Relaxed structures: Cd6SSe4Te

One point defect at a time was put into Cd6SSe4Te: Cd vacancy (site 3 of 6); Cd vacancy (site 6 of 6). The perfect cell has 36 atoms. Its lattice was held, and the atoms relaxed.

A neutral Cd vacancy (site 3 of 6) in Cd6SSe4Te (P3m1), 36-atom cell, spin-polarized, relaxed in PBE:
{"group": "P31m", "cell": {"a": 7.62, "c": 21.578}, "sites": [["Cd", "1a", 0, 0, 0.1567], ["Cd", "1a", 0, 0, 0.8386], ["Cd", "2b", "1/3", "2/3", 0.1588], ["Cd", "2b", "1/3", "2/3", 0.5195], ["Cd", "2b", "1/3", "2/3", 0.8378], ["Cd", "3c", 0, 0.6655, 0.9916], ["Cd", "3c", 0, 0.6679, 0.6697], ["Cd", "3c", 0, 0.682, 0.324], ["S", "3c", 0, 0.666, 0.8727], ["Se", "1a", 0, 0, 0.0328], ["Se", "1a", 0, 0, 0.7146], ["Se", "2b", "1/3", "2/3", 0.0344], ["Se", "2b", "1/3", "2/3", 0.7133], ["Se", "3c", 0, 0.6682, 0.2003], ["Se", "3c", 0, 0.6812, 0.5469], ["Te", "1a", 0, 0, 0.3907], ["Te", "2b", "1/3", "2/3", 0.3794]]}

A neutral Cd vacancy (site 6 of 6) in Cd6SSe4Te (P3m1), 36-atom cell, spin-polarized, relaxed in PBE:
{"group": "P31m", "cell": {"a": 7.62, "c": 21.578}, "sites": [["Cd", "1a", 0, 0, 0.3191], ["Cd", "1a", 0, 0, 0.6789], ["Cd", "2b", "1/3", "2/3", 0.3191], ["Cd", "2b", "1/3", "2/3", 0.6785], ["Cd", "2b", "1/3", "2/3", 0.9956], ["Cd", "3c", 0, 0.328, 0.8453], ["Cd", "3c", 0, 0.3331, 0.5117], ["Cd", "3c", 0, "1/3", 0.1516], ["S", "1a", 0, 0, 0.8734], ["S", "2b", "1/3", "2/3", 0.8748], ["Se", "1a", 0, 0, 0.1971], ["Se", "1a", 0, 0, 0.5518], ["Se", "2b", "1/3", "2/3", 0.1968], ["Se", "2b", "1/3", "2/3", 0.5516], ["Se", "3c", 0, 0.3217, 0.0299], ["Se", "3c", 0, 0.3337, 0.7175], ["Te", "3c", 0, 0.3334, 0.3769]]}
